Pb2ZrHfO6 (P4/mmm)

This crystal was derived from Pb2ZrTiO6 (P4/mmm; itself made from PbTiO3 by substitution) by replacing Ti by Hf.

Method
Structure relaxed by PBE in our DFT code. Also run on that structure: the hybrid HSE06 (our DFT code) and mBJ (VASP). Relaxed separately: the machine-learned potential MACE-MPA-0.

Computing times, on virtual CPUs of a shared Intel Xeon (Granite Rapids) server
Method | k-points | One run
PBE (our DFT code) | 8×8×4 | 76 s on 1 CPU
mBJ (VASP) | 8×8×4 | not given
HSE06 (our DFT code) | 5×5×2 | 3.1 min on 1 CPU
MACE-MPA-0 | n/a | under 1 s on 1 CPU
One run is the wall time to compute the 10-atom cell from scratch, at fixed geometry with those k-points, plus any analysis of its bands, orbitals and charges, which differs between methods.

A machine-learned potential finds that this structure, once disturbed, distorts and gains at least 39 meV per atom. Spin-orbit coupling is left out of the properties listed below, though the crystal holds Pb.

Structure
The crystal is tetragonal (P4/mmm). Its primitive cell in fractional coordinates:
a, b, c = 4.176, 4.176, 8.353 Å; α, β, γ = 90°, 90°, 90°
O 0 0.5 0
O 0.5 0 0
O 0.5 0.5 0.7509
O 0 0.5 0.5
O 0.5 0 0.5
O 0.5 0.5 0.2491
Hf 0.5 0.5 0
Zr 0.5 0.5 0.5
Pb 0 0 0.7506
Pb 0 0 0.2494

Hf has 6 O at 2.08 to 2.09 Å; Zr has 6 O at 2.09 to 2.10 Å.

Properties
Property | Method and value
Band gap (eV) | PBE gives 2.36, HSE06 gives 3.49, mBJ gives 3.47
Formation energy (eV/atom) | PBE gives −2.447, MACE-MPA-0 gives −2.621
Volume per atom (Å³) | PBE gives 14.57, MACE-MPA-0 gives 14.64
Highest TO phonon at Γ (cm⁻¹) | PBE gives 726, MACE-MPA-0 gives 740

In PBE the valence edge is mainly O p; the conduction edge is mainly Pb p.

Stability
At 0 K, PBE finds it unstable, with imaginary vibration at the zone centre (down to 118i cm⁻¹).